Relaxed structures: Pt3Se4

In Pt3Se4, one Se atom in 16 (site 2 of 2) was replaced by P, Cl or I. All runs used one cell of 28 atoms, in which the atoms and the lattice relaxed.

Pt3Se4 (R-3m), relaxed in vdW-DF3-opt1 (Quantum ESPRESSO):
{"group": "R-3m", "cell": {"a": 3.748, "c": 33.93}, "sites": [["Pt", "3a", 0, 0, 0], ["Pt", "6c", 0, 0, 0.1433], ["Se", "6c", 0, 0, 0.2954], ["Se", "6c", 0, 0, 0.4431]]}

P substituting for Se (site 2 of 2) in Pt3Se4 (R-3m), 1 in 16, relaxed in r2SCAN+rVV10 (our DFT code):
{"group": "R3m", "cell": {"a": 7.465, "c": 34.849}, "sites": [["P", "3a", 0, 0, 0.9606], ["Pt", "3a", 0, 0, 0.3572], ["Pt", "3a", 0, 0, 0.4999], ["Pt", "3a", 0, 0, 0.643], ["Pt", "9b", 0.1667, 0.3334, 0.8329], ["Pt", "9b", 0.1673, 0.3346, 0.6886], ["Pt", "9b", 0.168, 0.336, 0.9757], ["Se", "3a", 0, 0, 0.0572], ["Se", "3a", 0, 0, 0.2035], ["Se", "3a", 0, 0, 0.7957], ["Se", "9b", 0.1669, 0.3337, 0.1292], ["Se", "9b", 0.1675, 0.3351, 0.2756], ["Se", "9b", 0.1677, 0.3354, 0.5369], ["Se", "9b", 0.1685, 0.337, 0.3887]]}

P substituting for Se (site 2 of 2) in Pt3Se4 (R-3m), 1 in 16, relaxed in rVV10 (our DFT code):
{"group": "R3m", "cell": {"a": 7.621, "c": 35.253}, "sites": [["P", "3a", 0, 0, 0.4575], ["Pt", "3a", 0, 0, 0.1427], ["Pt", "3a", 0, 0, 0.8572], ["Pt", "3a", 0, 0, 0], ["Pt", "9b", 0.0004, 0.5002, 0.1421], ["Pt", "9b", 0.1667, 0.3333, 0.3331], ["Pt", "9b", 0.1671, 0.3342, 0.189], ["Se", "3a", 0, 0, 0.2955], ["Se", "3a", 0, 0, 0.5576], ["Se", "3a", 0, 0, 0.704], ["Se", "9b", 0.1667, 0.3334, 0.629], ["Se", "9b", 0.1674, 0.3348, 0.775], ["Se", "9b", 0.1675, 0.335, 0.0375], ["Se", "9b", 0.1682, 0.3363, 0.8895]]}

P substituting for Se (site 2 of 2) in Pt3Se4 (R-3m), 1 in 16, relaxed in vdW-DF3-opt1 (Quantum ESPRESSO):
{"group": "R3m", "cell": {"a": 7.481, "c": 34.05}, "sites": [["P", "3a", 0, 0, 0.0431], ["Pt", "3a", 0, 0, 0.3574], ["Pt", "3a", 0, 0, 0.5], ["Pt", "3a", 0, 0, 0.6424], ["Pt", "9b", 0.0001, 0.5, 0.5003], ["Pt", "9b", 0.0011, 0.5005, 0.6443], ["Pt", "9b", 0.0018, 0.5009, 0.3579], ["Se", "3a", 0, 0, 0.2049], ["Se", "3a", 0, 0, 0.7956], ["Se", "3a", 0, 0, 0.942], ["Se", "9b", 0.0001, 0.5, 0.2047], ["Se", "9b", 0.0014, 0.5007, 0.0588], ["Se", "9b", 0.0018, 0.5009, 0.7955], ["Se", "9b", 0.0034, 0.5017, 0.9434]]}

Cl substituting for Se (site 2 of 2) in Pt3Se4 (R-3m), 1 in 16, relaxed in r2SCAN+rVV10 (our DFT code):
{"group": "R3m", "cell": {"a": 7.469, "c": 34.843}, "sites": [["Cl", "3a", 0, 0, 0.9424], ["Pt", "3a", 0, 0, 0.355], ["Pt", "3a", 0, 0, 0.4996], ["Pt", "3a", 0, 0, 0.6426], ["Pt", "9b", 0.0006, 0.5003, 0.4999], ["Pt", "9b", 0.0022, 0.5011, 0.3568], ["Pt", "9b", 0.168, 0.336, 0.9782], ["Se", "3a", 0, 0, 0.0533], ["Se", "3a", 0, 0, 0.2038], ["Se", "3a", 0, 0, 0.7964], ["Se", "9b", 0.0004, 0.5002, 0.7959], ["Se", "9b", 0.0016, 0.5008, 0.9449], ["Se", "9b", 0.002, 0.501, 0.2036], ["Se", "9b", 0.0045, 0.5022, 0.0564]]}

Cl substituting for Se (site 2 of 2) in Pt3Se4 (R-3m), 1 in 16, relaxed in rVV10 (our DFT code):
{"group": "R3m", "cell": {"a": 7.63, "c": 35.245}, "sites": [["Cl", "3a", 0, 0, 0.9409], ["Pt", "3a", 0, 0, 0.3553], ["Pt", "3a", 0, 0, 0.4998], ["Pt", "3a", 0, 0, 0.6424], ["Pt", "9b", 0.0007, 0.5004, 0.5001], ["Pt", "9b", 0.0014, 0.5007, 0.357], ["Pt", "9b", 0.1683, 0.3366, 0.9778], ["Se", "3a", 0, 0, 0.0544], ["Se", "3a", 0, 0, 0.2041], ["Se", "3a", 0, 0, 0.7962], ["Se", "9b", 0, 0.5, 0.7957], ["Se", "9b", 0.0012, 0.5006, 0.944], ["Se", "9b", 0.0023, 0.5011, 0.2041], ["Se", "9b", 0.0043, 0.5022, 0.057]]}

Cl substituting for Se (site 2 of 2) in Pt3Se4 (R-3m), 1 in 16, relaxed in vdW-DF3-opt1 (Quantum ESPRESSO):
{"group": "R3m", "cell": {"a": 7.485, "c": 34.072}, "sites": [["Cl", "3a", 0, 0, 0.5584], ["Pt", "3a", 0, 0, 0.0003], ["Pt", "3a", 0, 0, 0.1447], ["Pt", "3a", 0, 0, 0.8575], ["Pt", "9b", 0.0017, 0.5009, 0.8558], ["Pt", "9b", 0.167, 0.3341, 0.3333], ["Pt", "9b", 0.1675, 0.335, 0.4762], ["Se", "3a", 0, 0, 0.2956], ["Se", "3a", 0, 0, 0.4449], ["Se", "3a", 0, 0, 0.7043], ["Se", "9b", 0.0002, 0.5001, 0.7048], ["Se", "9b", 0.1672, 0.3345, 0.8898], ["Se", "9b", 0.1678, 0.3355, 0.629], ["Se", "9b", 0.1689, 0.3378, 0.7759]]}

I substituting for Se (site 2 of 2) in Pt3Se4 (R-3m), 1 in 16, relaxed in r2SCAN+rVV10 (our DFT code):
{"group": "R3m", "cell": {"a": 7.513, "c": 35.213}, "sites": [["I", "3a", 0, 0, 0.5605], ["Pt", "3a", 0, 0, 0.0025], ["Pt", "3a", 0, 0, 0.142], ["Pt", "3a", 0, 0, 0.8555], ["Pt", "9b", 0.0002, 0.5001, 0.0013], ["Pt", "9b", 0.0082, 0.5041, 0.8532], ["Pt", "9b", 0.1677, 0.3355, 0.4759], ["Se", "3a", 0, 0, 0.2978], ["Se", "3a", 0, 0, 0.446], ["Se", "3a", 0, 0, 0.7044], ["Se", "9b", 0.1668, 0.3336, 0.8866], ["Se", "9b", 0.1668, 0.3336, 0.7764], ["Se", "9b", 0.1677, 0.3354, 0.0383], ["Se", "9b", 0.1689, 0.3377, 0.6321]]}

I substituting for Se (site 2 of 2) in Pt3Se4 (R-3m), 1 in 16, relaxed in rVV10 (our DFT code):
{"group": "R3m", "cell": {"a": 7.674, "c": 35.59}, "sites": [["I", "3a", 0, 0, 0.9385], ["Pt", "3a", 0, 0, 0.3581], ["Pt", "3a", 0, 0, 0.4978], ["Pt", "3a", 0, 0, 0.644], ["Pt", "9b", 0.0018, 0.5009, 0.3575], ["Pt", "9b", 0.1668, 0.3335, 0.8323], ["Pt", "9b", 0.1711, 0.3422, 0.9796], ["Se", "3a", 0, 0, 0.0549], ["Se", "3a", 0, 0, 0.2028], ["Se", "3a", 0, 0, 0.7956], ["Se", "9b", 0.0003, 0.5001, 0.0576], ["Se", "9b", 0.0003, 0.5002, 0.9456], ["Se", "9b", 0.0019, 0.501, 0.795], ["Se", "9b", 0.0047, 0.5023, 0.2018]]}

I substituting for Se (site 2 of 2) in Pt3Se4 (R-3m), 1 in 16, relaxed in vdW-DF3-opt1 (Quantum ESPRESSO):
{"group": "R3m", "cell": {"a": 7.53, "c": 34.391}, "sites": [["I", "3a", 0, 0, 0.5619], ["Pt", "3a", 0, 0, 0.0023], ["Pt", "3a", 0, 0, 0.1415], ["Pt", "3a", 0, 0, 0.8561], ["Pt", "9b", 0.0002, 0.5001, 0.0011], ["Pt", "9b", 0.0088, 0.5044, 0.8538], ["Pt", "9b", 0.1677, 0.3354, 0.4757], ["Se", "3a", 0, 0, 0.2969], ["Se", "3a", 0, 0, 0.4446], ["Se", "3a", 0, 0, 0.7048], ["Se", "9b", 0.0002, 0.5001, 0.442], ["Se", "9b", 0.1668, 0.3335, 0.8881], ["Se", "9b", 0.1677, 0.3354, 0.0388], ["Se", "9b", 0.169, 0.3379, 0.6312]]}
